Relaxed structures: Ti2CrCN2

One point defect at a time was put into Ti2CrCN2: Cr-on-Ti antisite; N interstitial. The perfect cell has 30 atoms. Its lattice was held, and the atoms relaxed.

Ti2CrCN2 (Immm), spin-polarized, relaxed in PBEsol:
{"group": "Immm", "cell": {"a": 2.98, "b": 4.163, "c": 8.848}, "sites": [["C", "2d", 0, 0.5, 0], ["Cr", "2a", 0, 0, 0], ["N", "4j", 0, 0.5, 0.3363], ["Ti", "4i", 0, 0, 0.3361]]}

A neutral Cr-on-Ti antisite in Ti2CrCN2 (Immm), 30-atom cell, spin-polarized, relaxed in r2SCAN:
30
Lattice="4.4932 2.1094 -4.4948 4.4932 2.1094 4.4948 5.9909 -4.2188 0" pbc="T T T"
Cr 4.504 2.104 -4.478
Ti 8.986 0 -3.075
N 8.99 -2.109 -3.012
Ti 5.985 -0.025 -3.029
N 5.991 2.109 -3.006
Ti 7.471 -2.103 -1.471
Ti 10.484 -2.098 -1.464
N 4.498 -0.013 -1.467
N 7.485 0.002 -1.484
N 10.488 -0.002 -1.484
Ti 7.489 2.098 -1.464
C 5.986 -2.107 -0.016
C 8.99 -2.105 0
Cr 2.984 0.005 0.017
Cr 5.981 0.012 0
Cr 8.986 0 -0.014
Cr 11.992 -0.012 0
C 5.991 2.109 0.01
C 8.982 2.105 0
Ti 7.494 -2.085 1.466
Ti 10.472 -2.092 1.48
N 4.489 -0.001 1.483
N 7.503 -0.001 1.482
N 10.47 0.001 1.482
Ti 7.501 2.092 1.48
N 8.982 -2.096 3.028
Ti 6.008 -0.006 3.024
Cr 8.986 0 3.017
N 5.991 2.109 3.017
C 7.493 -0.002 4.479

A neutral Cr-on-Ti antisite in Ti2CrCN2 (Immm), 30-atom cell, spin-polarized, relaxed in PBEsol (doubtful):
30
Lattice="4.4695 2.0814 -4.4238 4.4695 2.0814 4.4238 5.9594 -4.1627 0" pbc="T T T"
N 8.94 -2.086 -2.978
Ti 5.964 -0.032 -2.992
Ti 8.939 0 -2.987
N 5.959 2.081 -2.981
Ti 7.441 -2.074 -1.467
Ti 10.435 -2.06 -1.452
N 7.444 0.004 -1.45
N 10.434 -0.004 -1.45
Ti 7.443 2.06 -1.452
N 4.479 -0.032 -1.439
C 5.949 -2.083 -0.01
C 8.94 -2.082 -0.008
Cr 2.976 -0.002 -0.006
Cr 5.926 -0.011 -0.033
Cr 8.939 0 0.013
Cr 11.952 0.011 -0.033
C 5.959 2.081 0.009
C 8.938 2.082 -0.008
Ti 7.444 -2.05 1.431
N 4.468 0.004 1.446
Ti 10.424 -2.054 1.46
N 7.476 0 1.463
N 10.402 0 1.463
Ti 7.454 2.054 1.46
N 8.93 -2.049 2.984
Ti 5.967 -0.007 2.956
N 5.959 2.081 2.971
Cr 8.939 0 3.105
C 7.46 0.001 4.414
Cr 4.473 2.083 4.418

A neutral N interstitial in Ti2CrCN2 (Immm), 30-atom cell, spin-polarized, relaxed in r2SCAN:
31
Lattice="4.4932 2.1094 -4.4948 4.4932 2.1094 4.4948 5.9909 -4.2188 0" pbc="T T T"
N 8.995 -2.086 -3.003
Ti 6.038 -0.016 -3.011
Ti 8.984 -0.016 -2.989
N 6.065 2.133 -3.037
Ti 4.645 2.024 -1.572
N 4.565 -0.034 -1.497
Ti 7.543 -2.089 -1.356
N 7.511 0.047 -1.446
N 10.447 0.004 -1.406
Ti 7.535 2.166 -1.434
C 9.257 -2.504 -0.223
Cr 6.003 -4.159 0.003
Cr 6.015 0.022 0.042
Cr 11.993 -0.008 0.048
Cr 9.011 0.246 -0.011
C 6.044 2.12 0.005
C 12.001 2.053 0.008
C 9.006 2.235 0.046
C 5.968 -2.077 0.051
Cr 3.02 -0.135 0.071
N 8.666 -1.511 0.394
Ti 10.48 -2.081 1.421
N 4.514 0.003 1.509
N 10.541 0.033 1.533
Ti 7.488 2.152 1.494
Ti 7.365 -2.122 1.622
N 7.436 0.11 1.571
N 5.968 2.131 3.012
N 9.003 -2.088 3.053
Ti 8.996 0.019 3.054
Ti 5.996 0.082 3.051

A neutral N interstitial in Ti2CrCN2 (Immm), 30-atom cell, spin-polarized, relaxed in PBEsol:
31
Lattice="4.4695 2.0814 -4.4238 4.4695 2.0814 4.4238 5.9594 -4.1627 0" pbc="T T T"
N 8.946 -2.059 -2.961
N 6.044 2.098 -2.995
Ti 6.028 -0.011 -2.932
Ti 8.952 -0.019 -2.91
Ti 4.623 2.03 -1.587
N 4.542 -0.022 -1.469
N 7.458 0.047 -1.406
N 10.38 0.019 -1.359
Ti 7.48 2.144 -1.44
Ti 7.492 -2.071 -1.33
C 9.202 -2.551 -0.217
Cr 8.958 0.331 -0.052
Cr 5.981 0.016 0.035
Cr 11.931 0.054 0.04
C 11.953 2.02 0.009
C 5.991 2.112 0.001
Cr 8.945 4.128 0.017
C 5.956 -2.081 0.053
C 8.952 2.219 0.05
Cr 3.001 -0.212 0.19
N 8.661 -1.469 0.316
Ti 10.41 -2.067 1.388
N 4.499 -0.005 1.477
N 10.479 0.035 1.513
N 7.404 0.089 1.532
Ti 7.412 2.122 1.496
Ti 7.348 -2.024 1.603
N 5.921 2.097 2.938
N 8.958 -2.053 3.011
Ti 8.983 0.032 2.988
Ti 5.945 0.075 2.987
